Relaxed structures: HfZrCN

One point defect at a time was put into HfZrCN: C-on-N antisite (next to 6 Hf); Hf-on-Zr antisite. The perfect cell has 32 atoms. Its lattice was held, and the atoms relaxed.

HfZrCN (R-3m), relaxed in PBEsol (VASP):
{"group": "R-3m", "cell": {"a": 3.241, "c": 31.773}, "sites": [["C", "6c", 0, 0, 0.2486], ["Hf", "6c", 0, 0, 0.1247], ["N", "3a", 0, 0, 0], ["N", "3b", 0, 0, 0.5], ["Zr", "6c", 0, 0, 0.3756]]}

A neutral C-on-N antisite (next to 6 Hf) in HfZrCN (R-3m), 32-atom cell, relaxed in PBEsol (VASP):
{"group": "R-3m", "cell": {"a": 6.482, "c": 31.773}, "sites": [["C", "3a", 0, 0, 0], ["C", "6c", 0, 0, 0.2507], ["C", "18h", 0.0012, 0.5006, 0.251], ["Hf", "6c", 0, 0, 0.3753], ["Hf", "18h", 0.0008, 0.5004, 0.6251], ["N", "3b", 0, 0, 0.5], ["N", "9d", 0, 0.5, 0.5], ["N", "9e", 0, 0.5, 0], ["Zr", "6c", 0, 0, 0.1245], ["Zr", "18h", 0, 0.5, 0.1244]]}

A neutral Hf-on-Zr antisite in HfZrCN (R-3m), 32-atom cell, relaxed in PBEsol (VASP):
{"group": "R3m", "cell": {"a": 6.482, "c": 31.773}, "sites": [["C", "3a", 0, 0, 0.2513], ["C", "3a", 0, 0, 0.7486], ["C", "9b", 0.0003, 0.5002, 0.7487], ["C", "9b", 0.1676, 0.3351, 0.5843], ["Hf", "3a", 0, 0, 0.3753], ["Hf", "3a", 0, 0, 0.6246], ["Hf", "3a", 0, 0, 0.8756], ["Hf", "9b", 0.1667, 0.3334, 0.7086], ["Hf", "9b", 0.1667, 0.3334, 0.958], ["N", "3a", 0, 0, 0], ["N", "3a", 0, 0, 0.5], ["N", "9b", 0.0041, 0.502, 0.5005], ["N", "9b", 0.1669, 0.3338, 0.3332], ["Zr", "3a", 0, 0, 0.1245], ["Zr", "9b", 0.0001, 0.5, 0.1245], ["Zr", "9b", 0.1667, 0.3334, 0.2089]]}
